Relaxed structures: Ge7SSe3Te3

In Ge7SSe3Te3, one Ge atom in 28 (site 2 of 7) was replaced by Al, Sb or Bi. All runs used one cell of 56 atoms, in which the atoms and the lattice relaxed.

Ge7SSe3Te3 (Cm), relaxed in r2SCAN:
{"group": "Cm", "cell": {"a": 7.689, "b": 4.028, "c": 23.205, "beta": 99.01}, "sites": [["Ge", "2a", 0.0154, 0, 0.0052], ["Ge", "2a", 0.085, 0.5, 0.8514], ["Ge", "2a", 0.1577, 0, 0.7137], ["Ge", "2a", 0.2306, 0.5, 0.5766], ["Ge", "2a", 0.3033, 0, 0.4227], ["Ge", "2a", 0.3758, 0.5, 0.296], ["Ge", "2a", 0.4442, 0, 0.1424], ["S", "2a", 0.0109, 0.5, 0.3527], ["Se", "2a", 0.1643, 0.5, 0.068], ["Se", "2a", 0.3052, 0.5, 0.777], ["Se", "2a", 0.3787, 0, 0.6397], ["Te", "2a", 0.1072, 0, 0.2146], ["Te", "2a", 0.248, 0, 0.9237], ["Te", "2a", 0.4638, 0.5, 0.4953]]}

Ge7SSe3Te3 (Cm), relaxed in PBEsol:
{"group": "Cm", "cell": {"a": 7.161, "b": 4.012, "c": 22.97, "beta": 97.18}, "sites": [["Ge", "2a", 0.0724, 0.5, 0.7035], ["Ge", "2a", 0.1445, 0, 0.4237], ["Ge", "2a", 0.2196, 0.5, 0.15], ["Ge", "2a", 0.2889, 0, 0.8586], ["Ge", "2a", 0.3681, 0.5, 0.5792], ["Ge", "2a", 0.4336, 0, 0.2869], ["Ge", "2a", 0.4997, 0.5, 0.9949], ["S", "2a", 0.1751, 0, 0.646], ["Se", "2a", 0.0398, 0, 0.2224], ["Se", "2a", 0.1096, 0.5, 0.9309], ["Se", "2a", 0.2522, 0.5, 0.3594], ["Te", "2a", 0.3311, 0, 0.0759], ["Te", "2a", 0.401, 0.5, 0.7847], ["Te", "2a", 0.4753, 0, 0.505]]}

Ge7SSe3Te3 (Cm), relaxed in HSE06:
{"group": "Cm", "cell": {"a": 7.54, "b": 4.023, "c": 23.254, "beta": 99.23}, "sites": [["Ge", "2a", 0.0075, 0, 0.995], ["Ge", "2a", 0.0778, 0.5, 0.7042], ["Ge", "2a", 0.152, 0, 0.4235], ["Ge", "2a", 0.2305, 0.5, 0.149], ["Ge", "2a", 0.2987, 0, 0.8582], ["Ge", "2a", 0.378, 0.5, 0.5778], ["Ge", "2a", 0.4422, 0, 0.2865], ["S", "2a", 0.1621, 0, 0.6468], ["Se", "2a", 0.0311, 0, 0.2225], ["Se", "2a", 0.0994, 0.5, 0.9316], ["Se", "2a", 0.2428, 0.5, 0.3601], ["Te", "2a", 0.3252, 0, 0.0761], ["Te", "2a", 0.394, 0.5, 0.7853], ["Te", "2a", 0.4698, 0, 0.5046]]}

Al substituting for Ge (site 2 of 7) in Ge7SSe3Te3 (Cm), 1 in 28, relaxed in r2SCAN:
56
Lattice="0 -8.0494 0 -7.6481 -4.0247 0.0387 -3.8908 0 -22.8308" pbc="T T T"
Ge -7.782 -10.06 -22.698
Ge -4.061 -8.049 -22.678
Ge -7.782 -6.039 -22.698
Ge -4.044 -4.025 -22.694
Se -8.691 -8.049 -21.243
Se -5.038 -5.894 -21.165
Se -8.533 -4.025 -21.229
Se -5.038 -2.156 -21.165
Al -6.53 -4.025 -19.706
Ge -6.698 -8.049 -19.593
Ge -10.58 -10.04 -19.543
Ge -10.58 -6.059 -19.543
Te -7.624 -10.122 -17.989
Te -7.624 -5.976 -17.989
Te -3.863 -8.049 -17.915
Te -3.918 -4.025 -17.937
Ge -9.332 -8.049 -16.093
Ge -5.634 -6.045 -16.064
Ge -9.347 -4.025 -16.103
Ge -5.634 -2.005 -16.064
S -10.162 -10.018 -14.765
S -6.542 -8.049 -14.76
S -10.162 -6.081 -14.765
S -6.476 -4.025 -14.755
Ge -8.353 -10.05 -13.157
Ge -4.598 -8.049 -13.206
Ge -8.353 -6.049 -13.157
Ge -4.565 -4.025 -13.204
Te -9.336 -8.049 -11.479
Te -5.502 -6.04 -11.513
Te -9.355 -4.025 -11.497
Te -5.502 -2.009 -11.513
Ge -3.4 -6.043 -9.662
Ge -7.249 -4.025 -9.651
Ge -3.4 -2.006 -9.662
Ge -7.233 -8.049 -9.645
Se -8.129 -10.064 -8.185
Se -4.304 -8.049 -8.203
Se -8.129 -6.034 -8.185
Se -4.323 -4.025 -8.198
Ge -6.144 -10.068 -6.506
Ge -2.324 -8.049 -6.528
Ge -6.144 -6.031 -6.506
Ge -2.346 -4.025 -6.521
Se -3.22 -6.042 -5.056
Se -7.034 -4.025 -5.059
Se -3.22 -2.007 -5.056
Se -7.052 -8.049 -5.015
Ge -1.22 -6.03 -3.394
Ge -5.062 -4.025 -3.359
Ge -1.22 -2.019 -3.394
Ge -5.124 -8.049 -3.309
Te -2.183 -8.049 -1.706
Te -2.219 -4.025 -1.742
Te -6.075 -10.106 -1.644
Te -6.075 -5.993 -1.644

Al substituting for Ge (site 2 of 7) in Ge7SSe3Te3 (Cm), 1 in 28, relaxed in PBEsol:
56
Lattice="0 -8.0148 0 -7.147 -4.0074 -0.1007 -4.052 0 -22.778" pbc="T T T"
Ge -7.623 -10.023 -22.701
Ge -4.089 -8.015 -22.681
Ge -7.623 -6.006 -22.701
Ge -4.068 -4.007 -22.673
Se -8.623 -8.015 -21.26
Se -8.522 -4.007 -21.21
Se -5.116 -5.899 -21.141
Se -5.116 -2.116 -21.141
Al -6.446 -4.007 -19.709
Ge -10.111 -10.009 -19.64
Ge -6.551 -8.015 -19.615
Ge -10.111 -6.02 -19.64
Te -7.55 -10.068 -17.979
Te -7.55 -5.962 -17.979
Te -4.007 -8.015 -17.876
Te -4.044 -4.007 -17.909
Ge -8.99 -8.015 -16.162
Ge -5.488 -6.008 -16.072
Ge -9.031 -4.007 -16.148
Ge -5.488 -2.007 -16.072
S -6.453 -8.015 -14.773
S -6.41 -4.007 -14.758
S -2.808 -5.977 -14.724
S -2.808 -2.038 -14.724
Ge -7.991 -10.007 -13.295
Ge -7.991 -6.022 -13.295
Ge -4.415 -8.015 -13.247
Ge -4.401 -4.007 -13.25
Te -8.99 -8.015 -11.59
Te -5.407 -6.015 -11.551
Te -8.995 -4.007 -11.603
Te -5.407 -2 -11.551
Ge -6.867 -8.015 -9.739
Ge -3.298 -6.018 -9.688
Ge -6.875 -4.007 -9.742
Ge -3.298 -1.997 -9.688
Se -7.843 -10.022 -8.267
Se -7.843 -6.007 -8.267
Se -4.272 -8.015 -8.206
Se -4.279 -4.007 -8.208
Ge -5.786 -10.026 -6.61
Ge -2.217 -8.015 -6.56
Ge -5.786 -6.003 -6.61
Ge -2.228 -4.007 -6.554
Se -6.752 -8.015 -5.111
Se -3.185 -6.011 -5.072
Se -6.747 -4.007 -5.137
Se -3.185 -2.004 -5.072
Ge -4.711 -8.015 -3.458
Ge -4.676 -4.007 -3.494
Ge -1.108 -6.006 -3.425
Ge -1.108 -2.009 -3.425
Te -5.726 -10.05 -1.759
Te -5.726 -5.979 -1.759
Te -2.14 -4.007 -1.751
Te -2.136 -8.015 -1.722

Sb substituting for Ge (site 2 of 7) in Ge7SSe3Te3 (Cm), 1 in 28, relaxed in r2SCAN:
56
Lattice="0 -8.0943 0 -7.7548 -4.0471 0.0579 -3.8912 0 -22.7884" pbc="T T T"
Ge -7.9 -10.09 -22.695
Ge -3.971 -8.094 -22.709
Ge -7.9 -6.099 -22.695
Ge -3.985 -4.047 -22.714
Se -8.88 -4.047 -21.278
Se -8.786 -8.094 -21.211
Se -4.857 -6.083 -21.234
Se -4.857 -2.011 -21.234
Ge -6.784 -8.094 -19.551
Ge -10.629 -10.129 -19.5
Ge -10.629 -6.059 -19.5
Sb -6.757 -4.047 -19.538
Te -3.869 -8.094 -17.89
Te -3.867 -4.047 -17.896
Te -7.77 -10.049 -17.791
Te -7.77 -6.14 -17.791
Ge -5.597 -6.083 -15.977
Ge -9.551 -4.047 -15.968
Ge -5.597 -2.011 -15.977
Ge -9.571 -8.094 -15.94
S -6.416 -8.094 -14.695
S -2.632 -6.074 -14.727
S -6.423 -4.047 -14.701
S -2.632 -2.02 -14.727
Ge -8.48 -10.123 -13.095
Ge -4.564 -8.094 -13.097
Ge -8.48 -6.066 -13.095
Ge -4.578 -4.047 -13.106
Te -5.56 -6.07 -11.454
Te -5.56 -2.024 -11.454
Te -9.428 -8.094 -11.432
Te -9.429 -4.047 -11.429
Ge -7.315 -8.094 -9.598
Ge -3.449 -6.067 -9.624
Ge -7.314 -4.047 -9.594
Ge -3.449 -2.027 -9.624
Se -8.216 -10.118 -8.153
Se -4.342 -8.094 -8.181
Se -8.216 -6.07 -8.153
Se -4.345 -4.047 -8.181
Ge -6.23 -10.117 -6.496
Ge -2.354 -8.094 -6.526
Ge -6.23 -6.071 -6.496
Ge -2.35 -4.047 -6.527
Se -3.239 -6.067 -5.072
Se -3.239 -2.028 -5.072
Se -7.119 -8.094 -5.044
Se -7.115 -4.047 -5.044
Ge -5.125 -8.094 -3.394
Ge -1.262 -6.065 -3.407
Ge -5.13 -4.047 -3.392
Ge -1.262 -2.029 -3.407
Te -6.107 -10.11 -1.722
Te -2.228 -8.094 -1.733
Te -6.107 -6.078 -1.722
Te -2.225 -4.047 -1.731

Sb substituting for Ge (site 2 of 7) in Ge7SSe3Te3 (Cm), 1 in 28, relaxed in PBEsol:
56
Lattice="0 -8.0747 0 -7.2166 -4.0374 -0.097 -4.0758 0 -22.7425" pbc="T T T"
Ge -7.717 -10.064 -22.73
Ge -4.072 -8.075 -22.693
Ge -7.717 -6.085 -22.73
Ge -4.086 -4.037 -22.68
Se -8.78 -4.037 -21.308
Se -8.679 -8.075 -21.238
Se -5.042 -6.083 -21.199
Se -5.042 -1.992 -21.199
Ge -10.197 -10.106 -19.63
Ge -6.595 -8.075 -19.608
Ge -10.197 -6.043 -19.63
Sb -6.589 -4.037 -19.579
Te -7.66 -10.017 -17.835
Te -4.02 -8.075 -17.847
Te -7.66 -6.132 -17.835
Te -3.987 -4.037 -17.826
Ge -9.151 -4.037 -16.066
Ge -9.164 -8.075 -15.988
Ge -5.504 -6.066 -15.996
Ge -5.504 -2.009 -15.996
S -6.409 -8.075 -14.714
S -2.852 -6.081 -14.653
S -6.424 -4.037 -14.717
S -2.852 -1.994 -14.653
Ge -8.059 -10.105 -13.228
Ge -4.439 -8.075 -13.187
Ge -8.059 -6.044 -13.228
Ge -4.461 -4.037 -13.186
Te -9.054 -8.075 -11.562
Te -9.051 -4.037 -11.552
Te -5.449 -6.055 -11.508
Te -5.449 -2.02 -11.508
Ge -6.943 -8.075 -9.709
Ge -3.337 -6.05 -9.654
Ge -6.937 -4.037 -9.702
Ge -3.337 -2.025 -9.654
Se -7.902 -10.093 -8.247
Se -4.299 -8.075 -8.202
Se -7.902 -6.057 -8.247
Se -4.298 -4.037 -8.202
Ge -5.858 -10.093 -6.605
Ge -2.248 -8.075 -6.564
Ge -5.858 -6.056 -6.605
Ge -2.24 -4.037 -6.561
Se -6.806 -8.075 -5.137
Se -3.192 -6.052 -5.092
Se -6.803 -4.037 -5.135
Se -3.192 -2.022 -5.092
Ge -4.725 -8.075 -3.508
Ge -1.136 -6.044 -3.458
Ge -4.736 -4.037 -3.513
Ge -1.136 -2.031 -3.458
Te -5.755 -10.087 -1.819
Te -2.156 -8.075 -1.774
Te -5.755 -6.062 -1.819
Te -2.148 -4.037 -1.757

Sb substituting for Ge (site 2 of 7) in Ge7SSe3Te3 (Cm), 1 in 28, relaxed in HSE06:
56
Lattice="0 -8.077 0 -7.5938 -4.0385 0.0256 -3.9058 0 -22.8563" pbc="T T T"
Ge -7.783 -10.057 -22.788
Ge -3.967 -8.077 -22.791
Ge -7.783 -6.097 -22.788
Ge -3.972 -4.039 -22.791
Se -8.701 -8.077 -21.3
Se -4.873 -6.072 -21.302
Se -8.776 -4.039 -21.327
Se -4.873 -2.006 -21.302
Ge -10.463 -10.11 -19.606
Ge -6.688 -8.077 -19.639
Ge -10.463 -6.044 -19.606
Sb -6.689 -4.039 -19.61
Te -3.873 -8.077 -17.959
Te -7.701 -10.024 -17.878
Te -7.701 -6.13 -17.878
Te -3.855 -4.039 -17.946
Ge -9.429 -8.077 -15.997
Ge -5.525 -6.063 -16.046
Ge -9.417 -4.039 -16.039
Ge -5.525 -2.014 -16.046
S -6.364 -8.077 -14.761
S -2.689 -6.075 -14.764
S -6.378 -4.039 -14.761
S -2.689 -2.002 -14.764
Ge -8.345 -10.101 -13.161
Ge -4.506 -8.077 -13.158
Ge -8.345 -6.053 -13.161
Ge -4.525 -4.039 -13.159
Te -9.298 -8.077 -11.496
Te -5.516 -6.058 -11.502
Te -9.294 -4.039 -11.49
Te -5.516 -2.019 -11.502
Ge -3.411 -6.056 -9.655
Ge -3.411 -2.022 -9.655
Ge -7.189 -8.077 -9.645
Ge -7.185 -4.039 -9.641
Se -8.117 -10.098 -8.197
Se -4.324 -8.077 -8.211
Se -8.117 -6.056 -8.197
Se -4.326 -4.039 -8.209
Ge -2.314 -8.077 -6.555
Ge -2.314 -4.039 -6.552
Ge -6.119 -10.097 -6.535
Ge -6.119 -6.057 -6.535
Se -7.024 -8.077 -5.064
Se -3.218 -6.055 -5.083
Se -7.017 -4.039 -5.069
Se -3.218 -2.022 -5.083
Ge -5.006 -8.077 -3.429
Ge -1.216 -6.049 -3.435
Ge -5.003 -4.039 -3.43
Ge -1.216 -2.028 -3.435
Te -5.987 -10.092 -1.743
Te -2.197 -8.077 -1.744
Te -5.987 -6.062 -1.743
Te -2.191 -4.039 -1.75

Bi substituting for Ge (site 2 of 7) in Ge7SSe3Te3 (Cm), 1 in 28, relaxed in r2SCAN:
56
Lattice="0 -8.1026 0 -7.7704 -4.0513 0.0564 -3.9048 0 -22.8009" pbc="T T T"
Ge -3.982 -8.103 -22.757
Ge -7.947 -10.103 -22.719
Ge -7.947 -6.102 -22.719
Ge -3.973 -4.051 -22.746
Se -4.831 -6.08 -21.252
Se -8.941 -4.051 -21.343
Se -4.831 -2.023 -21.252
Se -8.827 -8.103 -21.218
Bi -6.705 -4.051 -19.59
Ge -10.615 -10.144 -19.516
Ge -6.828 -8.103 -19.525
Ge -10.615 -6.061 -19.516
Te -3.868 -8.103 -17.906
Te -3.833 -4.051 -17.911
Te -7.79 -10.047 -17.764
Te -7.79 -6.158 -17.764
Ge -5.599 -6.1 -15.98
Ge -9.588 -4.051 -15.963
Ge -5.599 -2.003 -15.98
Ge -9.589 -8.103 -15.911
S -6.41 -8.103 -14.692
S -2.662 -6.084 -14.717
S -6.414 -4.051 -14.707
S -2.662 -2.019 -14.717
Ge -8.516 -10.137 -13.097
Ge -4.57 -8.103 -13.085
Ge -8.516 -6.068 -13.097
Ge -4.586 -4.051 -13.106
Te -5.578 -6.075 -11.454
Te -5.578 -2.027 -11.454
Te -9.451 -8.103 -11.434
Te -9.456 -4.051 -11.426
Ge -7.336 -8.103 -9.602
Ge -3.469 -6.071 -9.627
Ge -7.337 -4.051 -9.594
Ge -3.469 -2.032 -9.627
Se -8.238 -10.129 -8.158
Se -4.358 -8.103 -8.186
Se -8.238 -6.076 -8.158
Se -4.366 -4.051 -8.184
Ge -6.25 -10.128 -6.506
Ge -2.373 -8.103 -6.532
Ge -6.25 -6.077 -6.506
Ge -2.369 -4.051 -6.533
Se -7.14 -8.103 -5.053
Se -3.259 -6.071 -5.079
Se -7.131 -4.051 -5.056
Se -3.259 -2.032 -5.079
Ge -5.147 -8.103 -3.414
Ge -1.278 -6.069 -3.413
Ge -5.145 -4.051 -3.411
Ge -1.278 -2.034 -3.413
Te -6.13 -10.121 -1.742
Te -2.24 -8.103 -1.746
Te -6.13 -6.084 -1.742
Te -2.231 -4.051 -1.731

Bi substituting for Ge (site 2 of 7) in Ge7SSe3Te3 (Cm), 1 in 28, relaxed in PBEsol:
56
Lattice="0 -8.08 0 -7.2295 -4.04 -0.0973 -4.0835 0 -22.7606" pbc="T T T"
Ge -7.744 -10.07 -22.762
Ge -7.744 -6.09 -22.762
Ge -4.08 -4.04 -22.714
Se -8.835 -4.04 -21.367
Se -8.691 -8.08 -21.255
Se -5.018 -6.101 -21.233
Se -5.018 -1.979 -21.233
Ge -10.199 -10.116 -19.646
Ge -6.616 -8.08 -19.598
Ge -10.199 -6.044 -19.646
Bi -6.576 -4.04 -19.614
Te -4.022 -8.08 -17.861
Te -7.683 -9.999 -17.803
Te -7.683 -6.161 -17.803
Te -3.957 -4.04 -17.818
Ge -9.173 -4.04 -16.069
Ge -9.171 -8.08 -15.956
Ge -5.507 -6.076 -15.997
Ge -5.507 -2.004 -15.997
S -6.403 -8.08 -14.709
S -6.432 -4.04 -14.718
S -2.869 -6.104 -14.643
S -2.869 -1.976 -14.643
Ge -8.082 -10.118 -13.232
Ge -4.44 -8.08 -13.183
Ge -8.082 -6.042 -13.232
Ge -4.48 -4.04 -13.185
Te -9.073 -8.08 -11.567
Te -5.463 -6.059 -11.506
Te -9.067 -4.04 -11.55
Te -5.463 -2.021 -11.506
Ge -6.961 -8.08 -9.719
Ge -3.348 -6.052 -9.661
Ge -6.948 -4.04 -9.71
Ge -3.348 -2.028 -9.661
Se -7.919 -10.101 -8.255
Se -7.919 -6.059 -8.255
Se -4.307 -8.08 -8.208
Se -4.307 -4.04 -8.207
Ge -5.876 -10.101 -6.617
Ge -2.256 -8.08 -6.578
Ge -5.876 -6.059 -6.617
Ge -2.248 -4.04 -6.573
Se -6.821 -8.08 -5.149
Se -3.2 -6.054 -5.104
Se -6.816 -4.04 -5.145
Se -3.2 -2.026 -5.104
Ge -4.736 -8.08 -3.536
Ge -1.148 -6.046 -3.469
Ge -4.746 -4.04 -3.533
Ge -1.148 -2.034 -3.469
Te -5.765 -10.09 -1.84
Te -2.171 -8.08 -1.792
Te -5.765 -6.07 -1.84
Te -2.152 -4.04 -1.761
Ge -7.219 -4.04 -0.096

Bi substituting for Ge (site 2 of 7) in Ge7SSe3Te3 (Cm), 1 in 28, relaxed in HSE06:
56
Lattice="0 -8.0801 0 -7.6108 -4.0401 0.0245 -3.9185 0 -22.8776" pbc="T T T"
Ge -7.84 -10.074 -22.819
Ge -3.969 -8.08 -22.847
Ge -7.84 -6.086 -22.819
Ge -3.965 -4.04 -22.828
Se -8.851 -4.04 -21.406
Se -8.742 -8.08 -21.313
Se -4.846 -6.067 -21.328
Se -4.846 -2.013 -21.328
Ge -10.45 -10.119 -19.633
Ge -6.735 -8.08 -19.623
Ge -10.45 -6.041 -19.633
Bi -6.63 -4.04 -19.65
Te -3.875 -8.08 -17.981
Te -3.819 -4.04 -17.97
Te -7.721 -10.014 -17.854
Te -7.721 -6.147 -17.854
Ge -5.522 -6.076 -16.055
Ge -9.454 -4.04 -16.05
Ge -5.522 -2.005 -16.055
Ge -9.439 -8.08 -15.971
S -6.353 -8.08 -14.764
S -2.712 -6.076 -14.762
S -6.369 -4.04 -14.771
S -2.712 -2.004 -14.762
Ge -8.377 -10.106 -13.168
Ge -4.508 -8.08 -13.151
Ge -8.377 -6.054 -13.168
Ge -4.534 -4.04 -13.166
Te -9.319 -8.08 -11.501
Te -5.531 -6.06 -11.508
Te -9.317 -4.04 -11.492
Te -5.531 -2.02 -11.508
Ge -7.21 -8.08 -9.651
Ge -3.427 -6.057 -9.664
Ge -3.427 -2.023 -9.664
Ge -7.206 -4.04 -9.644
Se -8.139 -10.103 -8.205
Se -4.338 -8.08 -8.22
Se -8.139 -6.058 -8.205
Se -4.342 -4.04 -8.219
Ge -2.335 -8.08 -6.563
Ge -2.334 -4.04 -6.561
Ge -6.139 -10.101 -6.546
Ge -6.139 -6.059 -6.546
Se -7.044 -8.08 -5.078
Se -3.241 -6.055 -5.094
Se -7.035 -4.04 -5.08
Se -3.241 -2.025 -5.094
Ge -5.021 -4.04 -3.451
Ge -5.029 -8.08 -3.449
Ge -1.239 -6.053 -3.439
Ge -1.239 -2.027 -3.439
Te -6.015 -10.098 -1.765
Te -2.216 -8.08 -1.76
Te -6.015 -6.062 -1.765
Te -2.202 -4.04 -1.747
